Computed properties of La3Zn2Ge (Cmmm)

La3Zn2Ge was built from La3Zn2Ga (Cmmm) by replacing Ga by Ge.

The geometry is from PBEsol (420 eV cutoff) under symmetry constraints. Values from the hybrid HSE06 follow a separate relaxation.

Computing times, on virtual CPUs of a shared AMD EPYC server
Method | k-points | One run
PBEsol | 8×8×10 | 74 s on 1 CPU
r2SCAN | 8×8×10 | 90 s on 1 CPU
HSE06 | 7×7×8 | 41 s on 8 CPUs
One run is the wall time to compute the 6-atom cell from scratch, at fixed geometry with those k-points, plus any analysis of its bands, orbitals and charges, which differs between methods.

The plasma energy is the unscreened one, from the bands' slopes on the Fermi surface, which was sampled on a fine grid of its own, and not on the k-mesh. It is not the plasmon's energy, which is shifted by transitions between bands. Among metals that have been measured, Drude fits to optical data mostly come within 10% of such values for simple and noble metals. They are up to about 40% lower for transition metals and their compounds, and lower still for strongly correlated ones. The mean over directions is a root mean square. The resistivity is only the part that phonons cause in a perfect, ordered crystal, by the Boltzmann equation with harmonic phonons and no thermal expansion. In tests, half of 74 compounds measured 1.1 to 2 times r2SCAN's value, or 1.2 to 2.1 times PBEsol's, in part from their defects. A quarter measured more, carbides often several times as much, and a few about a third less than was computed. With a mean free path under about 3 nm a real metal's resistivity begins to saturate. That is left out, and may be why PBEsol puts titanium's and vanadium's about 25% high. The mean over directions is the inverse of the mean conductivity, and is near a polycrystal's value. HSE06 tends to make a metal's bands too wide and its moments too large, so a GGA is often nearer to measurement.

The crystal is orthorhombic (Cmmm). Its primitive cell in extended XYZ format, in Å:
6
Lattice="2.6037 -7.906 0 2.6037 7.906 0 0 0 3.6719" pbc="T T T"
Zn 2.604 -5.099 1.836
Zn 2.604 5.099 1.836
Ge 2.604 0 1.836
La 0 0 0
La 2.604 -2.555 0
La 2.604 2.555 0

Formation energy (eV/atom): PBEsol gives −0.449, HSE06 gives −0.517
Volume per atom (Å³): PBEsol gives 25.20, HSE06 gives 26.90
Resistivity from phonons at 300 K (mean over directions), in μΩ cm: PBEsol gives 116
Drude plasma energy (mean over directions), in eV: PBEsol gives 3.01

It has no band gap in PBEsol, and the states at the Fermi level are mainly La d. It has none in HSE06 either.

At 0 K, PBEsol finds no imaginary vibration in a supercell of 96 atoms, though r2SCAN in a DFT program finds an imaginary vibration in a supercell of 96 atoms, which may only come from too few k-points.